Relaxed structures: Ga8TeSe4S3

In Ga8TeSe4S3, one Ga atom in 24 (site 1 of 8) was replaced by Cd, Sn or Pb. All runs used one cell of 48 atoms, in which the atoms and the lattice relaxed.

Ga8TeSe4S3 (P3m1), relaxed in r2SCAN+D3(BJ):
{"group": "P3m1", "cell": {"a": 3.733, "c": 31.932}, "sites": [["Ga", "1a", 0, 0, 0.7068], ["Ga", "1a", 0, 0, 0.783], ["Ga", "1b", "1/3", "2/3", 0.0355], ["Ga", "1b", "1/3", "2/3", 0.4624], ["Ga", "1b", "1/3", "2/3", 0.5386], ["Ga", "1b", "1/3", "2/3", 0.9599], ["Ga", "1c", "2/3", "1/3", 0.2169], ["Ga", "1c", "2/3", "1/3", 0.2931], ["S", "1b", "1/3", "2/3", 0.1855], ["S", "1b", "1/3", "2/3", 0.6755], ["S", "1c", "2/3", "1/3", 0.4311], ["Se", "1a", 0, 0, 0.9233], ["Se", "1b", "1/3", "2/3", 0.3294], ["Se", "1b", "1/3", "2/3", 0.8193], ["Se", "1c", "2/3", "1/3", 0.5749], ["Te", "1a", 0, 0, 0.0797]]}

Ga8TeSe4S3 (P3m1), relaxed in rVV10:
{"group": "P3m1", "cell": {"a": 3.819, "c": 31.832}, "sites": [["Ga", "1a", 0, 0, 0.7056], ["Ga", "1a", 0, 0, 0.7835], ["Ga", "1b", "1/3", "2/3", 0.2159], ["Ga", "1b", "1/3", "2/3", 0.2938], ["Ga", "1c", "2/3", "1/3", 0.0366], ["Ga", "1c", "2/3", "1/3", 0.4617], ["Ga", "1c", "2/3", "1/3", 0.5396], ["Ga", "1c", "2/3", "1/3", 0.9592], ["S", "1b", "1/3", "2/3", 0.4298], ["S", "1c", "2/3", "1/3", 0.1839], ["S", "1c", "2/3", "1/3", 0.6737], ["Se", "1a", 0, 0, 0.9216], ["Se", "1b", "1/3", "2/3", 0.5768], ["Se", "1c", "2/3", "1/3", 0.331], ["Se", "1c", "2/3", "1/3", 0.8208], ["Te", "1a", 0, 0, 0.0816]]}

Ga8TeSe4S3 (P3m1), relaxed in r2SCAN+rVV10:
{"group": "P3m1", "cell": {"a": 3.734, "c": 31.925}, "sites": [["Ga", "1a", 0, 0, 0.7067], ["Ga", "1a", 0, 0, 0.783], ["Ga", "1b", "1/3", "2/3", 0.2169], ["Ga", "1b", "1/3", "2/3", 0.2932], ["Ga", "1c", "2/3", "1/3", 0.0356], ["Ga", "1c", "2/3", "1/3", 0.4624], ["Ga", "1c", "2/3", "1/3", 0.5387], ["Ga", "1c", "2/3", "1/3", 0.9598], ["S", "1b", "1/3", "2/3", 0.431], ["S", "1c", "2/3", "1/3", 0.1854], ["S", "1c", "2/3", "1/3", 0.6753], ["Se", "1a", 0, 0, 0.9232], ["Se", "1b", "1/3", "2/3", 0.5751], ["Se", "1c", "2/3", "1/3", 0.3296], ["Se", "1c", "2/3", "1/3", 0.8194], ["Te", "1a", 0, 0, 0.0798]]}

Cd substituting for Ga (site 1 of 8) in Ga8TeSe4S3 (P3m1), 1 in 24, relaxed in r2SCAN+D3(BJ):
{"group": "P31m", "cell": {"a": 6.496, "c": 31.596}, "sites": [["Cd", "1a", 0, 0, 0.213], ["Ga", "1a", 0, 0, 0.2944], ["Ga", "2b", "1/3", "2/3", 0.2153], ["Ga", "2b", "1/3", "2/3", 0.2928], ["Ga", "3c", 0, 0.3333, 0.7065], ["Ga", "3c", 0, 0.3333, 0.7835], ["Ga", "3c", 0, 0.6664, 0.9613], ["Ga", "3c", 0, 0.6665, 0.5378], ["Ga", "3c", 0, 0.6665, 0.4607], ["Ga", "3c", 0, 0.6666, 0.0378], ["S", "1a", 0, 0, 0.4297], ["S", "2b", "1/3", "2/3", 0.4296], ["S", "3c", 0, 0.6366, 0.1832], ["S", "3c", 0, 0.6667, 0.6752], ["Se", "1a", 0, 0, 0.5742], ["Se", "2b", "1/3", "2/3", 0.5743], ["Se", "3c", 0, 0.3331, 0.9246], ["Se", "3c", 0, 0.6627, 0.33], ["Se", "3c", 0, 0.6667, 0.82], ["Te", "3c", 0, 0.3329, 0.0827]]}

Cd substituting for Ga (site 1 of 8) in Ga8TeSe4S3 (P3m1), 1 in 24, relaxed in rVV10:
{"group": "P31m", "cell": {"a": 6.645, "c": 31.565}, "sites": [["Cd", "1a", 0, 0, 0.2116], ["Ga", "1a", 0, 0, 0.2944], ["Ga", "2b", "1/3", "2/3", 0.2146], ["Ga", "2b", "1/3", "2/3", 0.2938], ["Ga", "3c", 0, 0.3333, 0.7054], ["Ga", "3c", 0, 0.3333, 0.784], ["Ga", "3c", 0, 0.6663, 0.9601], ["Ga", "3c", 0, 0.6665, 0.5391], ["Ga", "3c", 0, 0.6665, 0.4604], ["Ga", "3c", 0, 0.6666, 0.0383], ["S", "1a", 0, 0, 0.429], ["S", "2b", "1/3", "2/3", 0.4288], ["S", "3c", 0, 0.6367, 0.1818], ["S", "3c", 0, 0.6667, 0.6736], ["Se", "1a", 0, 0, 0.5764], ["Se", "2b", "1/3", "2/3", 0.5765], ["Se", "3c", 0, 0.3331, 0.9225], ["Se", "3c", 0, 0.6628, 0.3316], ["Se", "3c", 0, 0.6667, 0.8214], ["Te", "3c", 0, 0.3329, 0.0838]]}

Cd substituting for Ga (site 1 of 8) in Ga8TeSe4S3 (P3m1), 1 in 24, relaxed in r2SCAN+rVV10:
{"group": "P31m", "cell": {"a": 6.496, "c": 31.593}, "sites": [["Cd", "1a", 0, 0, 0.2131], ["Ga", "1a", 0, 0, 0.2944], ["Ga", "2b", "1/3", "2/3", 0.2152], ["Ga", "2b", "1/3", "2/3", 0.2928], ["Ga", "3c", 0, 0.3333, 0.7064], ["Ga", "3c", 0, 0.3333, 0.7835], ["Ga", "3c", 0, 0.6664, 0.9612], ["Ga", "3c", 0, 0.6665, 0.5378], ["Ga", "3c", 0, 0.6665, 0.4607], ["Ga", "3c", 0, 0.6666, 0.0378], ["S", "1a", 0, 0, 0.4296], ["S", "2b", "1/3", "2/3", 0.4294], ["S", "3c", 0, 0.6368, 0.183], ["S", "3c", 0, 0.6667, 0.675], ["Se", "1a", 0, 0, 0.5744], ["Se", "2b", "1/3", "2/3", 0.5745], ["Se", "3c", 0, 0.3331, 0.9245], ["Se", "3c", 0, 0.6626, 0.3302], ["Se", "3c", 0, 0.6667, 0.8201], ["Te", "3c", 0, 0.3329, 0.0829]]}

Sn substituting for Ga (site 1 of 8) in Ga8TeSe4S3 (P3m1), 1 in 24, spin-polarized, relaxed in r2SCAN+D3(BJ):
{"group": "P31m", "cell": {"a": 6.512, "c": 31.91}, "sites": [["Ga", "1a", 0, 0, 0.2949], ["Ga", "2b", "1/3", "2/3", 0.2192], ["Ga", "2b", "1/3", "2/3", 0.2951], ["Ga", "3c", 0, 0.3333, 0.783], ["Ga", "3c", 0, 0.3333, 0.7066], ["Ga", "3c", 0, 0.6663, 0.959], ["Ga", "3c", 0, 0.6665, 0.0347], ["Ga", "3c", 0, 0.6665, 0.5394], ["Ga", "3c", 0, 0.6666, 0.4631], ["S", "1a", 0, 0, 0.4322], ["S", "2b", "1/3", "2/3", 0.4321], ["S", "3c", 0, 0.6175, 0.1839], ["S", "3c", 0, 0.6667, 0.6757], ["Se", "1a", 0, 0, 0.5753], ["Se", "2b", "1/3", "2/3", 0.5754], ["Se", "3c", 0, 0.3331, 0.9228], ["Se", "3c", 0, 0.6662, 0.3311], ["Se", "3c", 0, 0.6667, 0.8189], ["Sn", "1a", 0, 0, 0.2088], ["Te", "3c", 0, 0.3326, 0.0785]]}

Sn substituting for Ga (site 1 of 8) in Ga8TeSe4S3 (P3m1), 1 in 24, spin-polarized, relaxed in rVV10:
{"group": "P31m", "cell": {"a": 6.662, "c": 31.836}, "sites": [["Ga", "1a", 0, 0, 0.2972], ["Ga", "2b", "1/3", "2/3", 0.2182], ["Ga", "2b", "1/3", "2/3", 0.296], ["Ga", "3c", 0, 0.3333, 0.7832], ["Ga", "3c", 0, 0.3333, 0.7052], ["Ga", "3c", 0, 0.6662, 0.9577], ["Ga", "3c", 0, 0.6665, 0.5408], ["Ga", "3c", 0, 0.6666, 0.0352], ["Ga", "3c", 0, 0.6666, 0.4628], ["S", "1a", 0, 0, 0.4313], ["S", "2b", "1/3", "2/3", 0.4312], ["S", "3c", 0, 0.6195, 0.1822], ["S", "3c", 0, "2/3", 0.6738], ["Se", "1a", 0, 0, 0.5775], ["Se", "2b", "1/3", "2/3", 0.5776], ["Se", "3c", 0, 0.3331, 0.9206], ["Se", "3c", 0, 0.6632, 0.3333], ["Se", "3c", 0, 0.6667, 0.8201], ["Sn", "1a", 0, 0, 0.209], ["Te", "3c", 0, 0.3325, 0.0798]]}

Sn substituting for Ga (site 1 of 8) in Ga8TeSe4S3 (P3m1), 1 in 24, spin-polarized, relaxed in r2SCAN+rVV10:
{"group": "P31m", "cell": {"a": 6.514, "c": 31.897}, "sites": [["Ga", "1a", 0, 0, 0.2949], ["Ga", "2b", "1/3", "2/3", 0.2193], ["Ga", "2b", "1/3", "2/3", 0.2952], ["Ga", "3c", 0, 0.3333, 0.7829], ["Ga", "3c", 0, 0.3333, 0.7065], ["Ga", "3c", 0, 0.6663, 0.9588], ["Ga", "3c", 0, 0.6665, 0.0347], ["Ga", "3c", 0, 0.6665, 0.5396], ["Ga", "3c", 0, 0.6666, 0.4632], ["S", "1a", 0, 0, 0.4322], ["S", "2b", "1/3", "2/3", 0.4321], ["S", "3c", 0, 0.6173, 0.1838], ["S", "3c", 0, 0.6667, 0.6755], ["Se", "1a", 0, 0, 0.5756], ["Se", "2b", "1/3", "2/3", 0.5757], ["Se", "3c", 0, 0.3331, 0.9225], ["Se", "3c", 0, 0.6663, 0.3313], ["Se", "3c", 0, 0.6667, 0.819], ["Sn", "1a", 0, 0, 0.2087], ["Te", "3c", 0, 0.3326, 0.0785]]}

Pb substituting for Ga (site 1 of 8) in Ga8TeSe4S3 (P3m1), 1 in 24, relaxed in r2SCAN+D3(BJ):
{"group": "P31m", "cell": {"a": 6.519, "c": 31.943}, "sites": [["Ga", "1a", 0, 0, 0.2977], ["Ga", "2b", "1/3", "2/3", 0.2196], ["Ga", "2b", "1/3", "2/3", 0.2956], ["Ga", "3c", 0, 0.3333, 0.7065], ["Ga", "3c", 0, 0.3333, 0.7827], ["Ga", "3c", 0, 0.6662, 0.9582], ["Ga", "3c", 0, 0.6664, 0.5397], ["Ga", "3c", 0, 0.6665, 0.4634], ["Ga", "3c", 0, 0.6665, 0.0339], ["Pb", "1a", 0, 0, 0.2084], ["S", "1a", 0, 0, 0.4328], ["S", "2b", "1/3", "2/3", 0.4326], ["S", "3c", 0, 0.6004, 0.1836], ["S", "3c", 0, "2/3", 0.6757], ["Se", "1a", 0, 0, 0.5755], ["Se", "2b", "1/3", "2/3", 0.5756], ["Se", "3c", 0, 0.3331, 0.9221], ["Se", "3c", 0, 0.6628, 0.3324], ["Se", "3c", 0, 0.6667, 0.8186], ["Te", "3c", 0, 0.3325, 0.0779]]}

Pb substituting for Ga (site 1 of 8) in Ga8TeSe4S3 (P3m1), 1 in 24, relaxed in rVV10:
{"group": "P31m", "cell": {"a": 6.674, "c": 31.812}, "sites": [["Ga", "1a", 0, 0, 0.2976], ["Ga", "2b", "1/3", "2/3", 0.2194], ["Ga", "2b", "1/3", "2/3", 0.2971], ["Ga", "3c", 0, 0.3333, 0.7049], ["Ga", "3c", 0, 0.3333, 0.783], ["Ga", "3c", 0, 0.666, 0.9573], ["Ga", "3c", 0, 0.6663, 0.5407], ["Ga", "3c", 0, 0.6664, 0.4626], ["Ga", "3c", 0, 0.6669, 0.0348], ["Pb", "1a", 0, 0, 0.2058], ["S", "1a", 0, 0, 0.4317], ["S", "2b", "1/3", "2/3", 0.4313], ["S", "3c", 0, 0.5976, 0.1826], ["S", "3c", 0, 0.6667, 0.6737], ["Se", "1a", 0, 0, 0.5774], ["Se", "2b", "1/3", "2/3", 0.5776], ["Se", "3c", 0, 0.333, 0.9202], ["Se", "3c", 0, 0.6635, 0.3343], ["Se", "3c", 0, 0.6667, 0.8198], ["Te", "3c", 0, 0.3324, 0.0798]]}

Pb substituting for Ga (site 1 of 8) in Ga8TeSe4S3 (P3m1), 1 in 24, relaxed in r2SCAN+rVV10:
{"group": "P31m", "cell": {"a": 6.52, "c": 31.947}, "sites": [["Ga", "1a", 0, 0, 0.2979], ["Ga", "2b", "1/3", "2/3", 0.2198], ["Ga", "2b", "1/3", "2/3", 0.2958], ["Ga", "3c", 0, 0.3333, 0.7063], ["Ga", "3c", 0, 0.3333, 0.7826], ["Ga", "3c", 0, 0.6662, 0.9581], ["Ga", "3c", 0, 0.6665, 0.5398], ["Ga", "3c", 0, 0.6665, 0.4635], ["Ga", "3c", 0, 0.6666, 0.0338], ["Pb", "1a", 0, 0, 0.2086], ["S", "1a", 0, 0, 0.4327], ["S", "2b", "1/3", "2/3", 0.4326], ["S", "3c", 0, 0.6006, 0.1836], ["S", "3c", 0, 0.6667, 0.6754], ["Se", "1a", 0, 0, 0.5757], ["Se", "2b", "1/3", "2/3", 0.5758], ["Se", "3c", 0, 0.3331, 0.9219], ["Se", "3c", 0, 0.6627, 0.3327], ["Se", "3c", 0, 0.6667, 0.8186], ["Te", "3c", 0, 0.3325, 0.0779]]}
